Tetragonal MgLa2Zn3 from first principles

This crystal was built from CaLa2Zn3 (P4/mmm) by replacing Ca by Mg.

The geometry is from r2SCAN (our DFT code, 500 eV cutoff) under symmetry constraints. Values from PBEsol (our DFT code) and the machine-learned potential SevenNet-0 follow a separate relaxation.

Computing times, on virtual CPUs of a shared AMD EPYC server
Method | k-points | One run
r2SCAN (our DFT code) | 10×10×3 | 36 s on 1 CPU
r2SCAN (VASP) | 10×10×3 | not given
PBEsol (our DFT code) | 10×10×3 | 24 s on 1 CPU
SCAN+rVV10 (VASP) | 10×10×3 | not given
r2SCAN+SOC (our DFT code) | 10×10×3 | 57 s on 1 CPU
HSE06 (our DFT code) | 8×8×3 | 60 s on 2 CPUs
SevenNet-0 | n/a | under 1 s on 1 CPU
One run is the wall time to compute the 6-atom cell from scratch, at fixed geometry with those k-points, plus any analysis of its bands, orbitals and charges, which differs between methods.

The density of states is a broadened average over interpolated bands, and can be 20% or more from the value at the Fermi level itself. The k-mesh alone can make changes of about 3% in the density of states, so its trend here is hardly resolved.

{"space_group": "P4/mmm (No. 123)", "abc_angstrom": [3.5, 3.5, 11.369], "angles": [90, 90, 90], "sites": [["Mg", "1a", 0, 0, 0], ["Zn", "1d", 0.5, 0.5, 0.5], ["Zn", "2h", 0.5, 0.5, 0.1314], ["La", "2g", 0, 0, 0.3178]]}

At 0 K, PBEsol finds no imaginary vibration at the zone centre, though SevenNet-0 finds a vibration that is very soft or unstable.

Formation energy (eV/atom): r2SCAN gives −0.226, PBEsol gives −0.196, SevenNet-0 gives −0.250
Volume per atom (Å³): r2SCAN gives 23.21, PBEsol gives 22.31, SevenNet-0 gives 23.63
Bulk modulus (GPa): PBEsol gives 47, SevenNet-0 gives 40
Density of states at E_F (states/eV per atom): r2SCAN gives 0.77, PBEsol gives 0.79
Highest phonon at Γ (cm⁻¹): PBEsol gives 205, SevenNet-0 gives 184

It has no band gap in r2SCAN. It has none in HSE06 either.